Relaxed structures: Ga2AlP3

Biaxial strain was applied to Ga2AlP3 in the (11-20) plane. Positive strain is tensile. Indices refer to the conventional cell of the ordered crystal (P3m1). On the cubic axes of the simpler crystal in which Al and Ga aren't told apart, (11-20) is of the type {110}. The atoms and the rest of the lattice relaxed, so that the only stress is the imposed one.

Ga2AlP3 (P3m1), -1% biaxial strain in the (11-20) plane, relaxed in PBE (VASP):
{"group": "Cm", "cell": {"a": 6.676, "b": 3.915, "c": 9.438, "beta": 90.0}, "sites": [["Al", "2a", 0.1659, 0.5, 0.3327], ["Ga", "2a", 0.3326, 0, 0.6664], ["Ga", "2a", 0.4993, 0.5, 0.9996], ["P", "2a", 0.0008, 0, 0.2511], ["P", "2a", 0.1674, 0.5, 0.5833], ["P", "2a", 0.334, 0, 0.917]]}

Ga2AlP3 (P3m1), -0.5% biaxial strain in the (11-20) plane, relaxed in PBE (VASP):
{"group": "Cm", "cell": {"a": 6.71, "b": 3.904, "c": 9.485, "beta": 90.0}, "sites": [["Al", "2a", 0.1663, 0.5, 0.3329], ["Ga", "2a", 0.333, 0, 0.6666], ["Ga", "2a", 0.4997, 0.5, 0.9998], ["P", "2a", 0.0004, 0, 0.2509], ["P", "2a", 0.167, 0.5, 0.5831], ["P", "2a", 0.3337, 0, 0.9168]]}

Ga2AlP3 (P3m1), +0.5% biaxial strain in the (11-20) plane, relaxed in PBE (VASP):
{"group": "Cm", "cell": {"a": 6.777, "b": 3.883, "c": 9.581, "beta": 90.0}, "sites": [["Al", "2a", 0.333, 0, 0.6668], ["Ga", "2a", 0.1663, 0.5, 0.3331], ["Ga", "2a", 0.4997, 0.5, 0.9998], ["P", "2a", 0.0004, 0, 0.7494], ["P", "2a", 0.167, 0.5, 0.0835], ["P", "2a", 0.3337, 0, 0.4173]]}

Ga2AlP3 (P3m1), +1% biaxial strain in the (11-20) plane, relaxed in PBE (VASP):
{"group": "Cm", "cell": {"a": 6.811, "b": 3.873, "c": 9.628, "beta": 90.0}, "sites": [["Al", "2a", 0.3327, 0, 0.6666], ["Ga", "2a", 0.1661, 0.5, 0.3329], ["Ga", "2a", 0.4994, 0.5, 0.9997], ["P", "2a", 0.0007, 0, 0.7496], ["P", "2a", 0.1673, 0.5, 0.0837], ["P", "2a", 0.3339, 0, 0.4175]]}

Ga2AlP3 (P3m1), +1% biaxial strain in the (11-20) plane, other dimensions held, relaxed in PBE (VASP):
{"group": "Cm", "cell": {"a": 6.811, "b": 3.893, "c": 9.628, "beta": 90.0}, "sites": [["Al", "2a", 0.3329, 0, 0.6668], ["Ga", "2a", 0.1663, 0.5, 0.3331], ["Ga", "2a", 0.4996, 0.5, 0.9998], ["P", "2a", 0.0004, 0, 0.7494], ["P", "2a", 0.1671, 0.5, 0.0836], ["P", "2a", 0.3337, 0, 0.4174]]}
